Relaxed structures: PdAuAg6

One point defect at a time was put into PdAuAg6: Au-on-Pd antisite; Pd-on-Au antisite; Ag-on-Au antisite. The perfect cell has 32 atoms. Its lattice was held, and the atoms relaxed.

A neutral Au-on-Pd antisite in PdAuAg6 (P4/mmm), 32-atom cell, relaxed in r2SCAN (VASP):
{"group": "I4/mmm", "cell": {"a": 8.163, "c": 16.307}, "sites": [["Ag", "8f", 0.25, 0.25, 0.25], ["Ag", "8h", 0.2482, 0.2482, 0.5], ["Ag", "16n", 0, 0.2496, 0.3768], ["Ag", "16n", 0, 0.2518, 0.1235], ["Au", "2a", 0, 0, 0], ["Au", "4d", 0, 0.5, 0.25], ["Au", "4e", 0, 0, 0.2496], ["Pd", "2b", 0, 0, 0.5], ["Pd", "4c", 0, 0.5, 0]]}

A neutral Au-on-Pd antisite in PdAuAg6 (P4/mmm), 32-atom cell, relaxed in PBEsol (VASP):
{"group": "I4/mmm", "cell": {"a": 8.062, "c": 16.093}, "sites": [["Ag", "8f", 0.25, 0.25, 0.25], ["Ag", "8h", 0.2483, 0.2483, 0.5], ["Ag", "16n", 0, 0.2496, 0.3767], ["Ag", "16n", 0, 0.2517, 0.1236], ["Au", "2a", 0, 0, 0], ["Au", "4d", 0, 0.5, 0.25], ["Au", "4e", 0, 0, 0.2496], ["Pd", "2b", 0, 0, 0.5], ["Pd", "4c", 0, 0.5, 0]]}

A neutral Pd-on-Au antisite in PdAuAg6 (P4/mmm), 32-atom cell, relaxed in r2SCAN (VASP):
{"group": "I4/mmm", "cell": {"a": 8.163, "c": 16.307}, "sites": [["Ag", "8f", 0.25, 0.25, 0.25], ["Ag", "8h", 0.248, 0.248, 0], ["Ag", "16n", 0, 0.2483, 0.1263], ["Ag", "16n", 0, 0.2503, 0.3733], ["Au", "2b", 0, 0, 0.5], ["Au", "4c", 0, 0.5, 0], ["Pd", "2a", 0, 0, 0], ["Pd", "4d", 0, 0.5, 0.25], ["Pd", "4e", 0, 0, 0.2501]]}

A neutral Pd-on-Au antisite in PdAuAg6 (P4/mmm), 32-atom cell, relaxed in PBEsol (VASP):
{"group": "I4/mmm", "cell": {"a": 8.062, "c": 16.093}, "sites": [["Ag", "8f", 0.25, 0.25, 0.25], ["Ag", "8h", 0.2481, 0.2481, 0], ["Ag", "16n", 0, 0.2485, 0.1263], ["Ag", "16n", 0, 0.2503, 0.3734], ["Au", "2b", 0, 0, 0.5], ["Au", "4c", 0, 0.5, 0], ["Pd", "2a", 0, 0, 0], ["Pd", "4d", 0, 0.5, 0.25], ["Pd", "4e", 0, 0, 0.2501]]}

A neutral Ag-on-Au antisite in PdAuAg6 (P4/mmm), 32-atom cell, relaxed in r2SCAN (VASP):
{"group": "I4/mmm", "cell": {"a": 8.163, "c": 16.307}, "sites": [["Ag", "2a", 0, 0, 0], ["Ag", "8f", 0.25, 0.25, 0.25], ["Ag", "8h", 0.2498, 0.2498, 0], ["Ag", "16n", 0, 0.2497, 0.3729], ["Ag", "16n", 0, 0.2501, 0.1269], ["Au", "2b", 0, 0, 0.5], ["Au", "4c", 0, 0.5, 0], ["Pd", "4d", 0, 0.5, 0.25], ["Pd", "4e", 0, 0, 0.2493]]}

A neutral Ag-on-Au antisite in PdAuAg6 (P4/mmm), 32-atom cell, relaxed in PBEsol (VASP):
{"group": "I4/mmm", "cell": {"a": 8.062, "c": 16.093}, "sites": [["Ag", "2a", 0, 0, 0], ["Ag", "8f", 0.25, 0.25, 0.25], ["Ag", "8h", 0.2498, 0.2498, 0], ["Ag", "16n", 0, 0.2498, 0.373], ["Ag", "16n", 0, 0.25, 0.1268], ["Au", "2b", 0, 0, 0.5], ["Au", "4c", 0, 0.5, 0], ["Pd", "4d", 0, 0.5, 0.25], ["Pd", "4e", 0, 0, 0.2495]]}
